Relaxed structures: LuHf2Zr

Films of LuHf2Zr with (11-20) faces were cut to different thicknesses. Each has the bulk's composition, and bare surfaces. The in-plane lattice was held at the bulk's, and all atoms relaxed.

The (11-20) surface of LuHf2Zr (P-6m2), 4.8 Å film, relaxed in PBEsol (VASP):
12
Lattice="10.1907 0 0 0 5.5784 0 0 0 16.2208" pbc="T T F"
Lu 5.095 3.044 6.403
Zr 0 2.922 6.634
Hf 2.432 0.739 6.663
Hf 7.758 0.739 6.663
Lu 5.095 0.159 8.11
Hf 2.497 3.669 8.11
Hf 7.694 3.669 8.11
Zr 0 5.504 8.11
Hf 2.432 0.739 9.558
Hf 7.758 0.739 9.558
Zr 0 2.922 9.587
Lu 5.095 3.044 9.818

The (11-20) surface of LuHf2Zr (P-6m2), 6.4 Å film, relaxed in PBEsol (VASP):
16
Lattice="10.1907 0 0 0 5.5784 0 0 0 17.8312" pbc="T T F"
Lu 5.095 3.025 6.341
Hf 2.383 0.787 6.717
Hf 7.808 0.787 6.717
Zr 0 2.897 6.68
Lu 5.095 0.142 8.098
Hf 2.536 3.678 8.14
Hf 7.655 3.678 8.14
Zr 0 5.461 8.195
Zr 0 2.672 9.636
Hf 2.536 0.889 9.691
Hf 7.655 0.889 9.691
Lu 5.095 2.931 9.733
Hf 2.383 3.576 11.114
Hf 7.808 3.576 11.114
Zr 0 0.108 11.151
Lu 5.095 0.236 11.49

The (11-20) surface of LuHf2Zr (P-6m2), 8.1 Å film, relaxed in PBEsol (VASP):
20
Lattice="10.1907 0 0 0 5.5784 0 0 0 19.4416" pbc="T T F"
Lu 5.095 2.999 6.318
Hf 2.376 0.77 6.691
Hf 7.814 0.77 6.691
Zr 0 2.917 6.714
Lu 5.095 0.111 8.04
Hf 2.523 3.719 8.182
Hf 7.667 3.719 8.182
Zr 0 5.49 8.212
Hf 2.53 0.892 9.721
Hf 7.661 0.892 9.721
Zr 0 2.721 9.721
Lu 5.095 2.848 9.721
Zr 0 5.49 11.23
Hf 2.523 3.719 11.259
Hf 7.667 3.719 11.259
Lu 5.095 0.111 11.402
Zr 0 2.917 12.728
Hf 2.376 0.77 12.75
Hf 7.814 0.77 12.75
Lu 5.095 2.999 13.123

The (11-20) surface of LuHf2Zr (P-6m2), 9.7 Å film, relaxed in PBEsol (VASP):
24
Lattice="10.1907 0 0 0 5.5784 0 0 0 21.052" pbc="T T F"
Lu 5.095 2.999 6.302
Hf 2.363 0.778 6.697
Hf 7.827 0.778 6.697
Zr 0 2.914 6.712
Lu 5.095 0.111 8.016
Hf 2.511 3.714 8.169
Hf 7.679 3.714 8.169
Zr 0 5.516 8.225
Hf 2.52 0.896 9.743
Hf 7.671 0.896 9.743
Lu 5.095 2.819 9.681
Zr 0 2.757 9.754
Hf 2.52 3.685 11.309
Hf 7.671 3.685 11.309
Zr 0 5.546 11.298
Lu 5.095 0.03 11.371
Zr 0 2.726 12.827
Hf 2.511 0.925 12.883
Hf 7.679 0.925 12.883
Lu 5.095 2.9 13.036
Zr 0 0.125 14.34
Hf 2.363 3.567 14.355
Hf 7.827 3.567 14.355
Lu 5.095 0.21 14.75
